Crystal record: La2NiCu (P21/m)

The starting structure is a calculated one from the Alexandria database (agm003623847).

The geometry is from r2SCAN (VASP, 500 eV cutoff) under symmetry constraints. Single-point runs followed with the hybrid HSE06 (VASP). Values from PBEsol (VASP) and the machine-learned potential SevenNet-0 follow a separate relaxation.

Computing times, on virtual CPUs of a shared Intel Xeon server
Method | k-points | One run
r2SCAN (VASP) | 6×8×5 | 4.3 min on 16 CPUs
PBEsol (VASP) | 6×8×5 | 3.8 min on 8 CPUs
LAK (VASP) | 6×8×5 | 17 min on 6 CPUs
OFR2 (VASP) | 6×8×5 | 30 min on 6 CPUs
HSE06 (VASP) | 6×8×4 | 63 min on 16 CPUs
SevenNet-0 | n/a | under 1 s on 1 CPU
One run is the wall time to compute the 8-atom cell from scratch, at fixed geometry with those k-points, plus any analysis of its bands, orbitals and charges, which differs between methods. HSE06 (VASP) takes its exact exchange from every second k-point along each axis.

The properties listed below are for a state with no moment on Ni. HSE06 tends to make a metal's bands too wide and its moments too large, so a GGA is often nearer to measurement. The density of states is a broadened average over interpolated bands, and can be 20% or more from the value at the Fermi level itself.

The crystal is monoclinic, P21/m (No. 11), with a = 5.957 Å, b = 4.469 Å, c = 7.668 Å, β = 109.5°. Its sites are Ni 2e (0.391, 1/4, 0.720); Cu 2e (0.351, 1/4, 0.215); La 2e (0.229, 3/4, 0.438), 2e (0.761, 1/4, 0.072).

At 0 K, SevenNet-0 finds almost no stiffness against one strain.

Property | r2SCAN | HSE06 | PBEsol | SevenNet-0
Formation energy (eV/atom) | −0.225 | n/a | −0.209 | −0.262
Volume per atom (Å³) | 24.05 | n/a | 22.87 | 24.00
Density of states at E_F (states/eV per atom) | 0.89 | 0.70 | 0.96 | n/a

It has no band gap in r2SCAN. It has none in HSE06 either. r2SCAN in the program GPAW has no result, as it didn't converge within the allowed steps.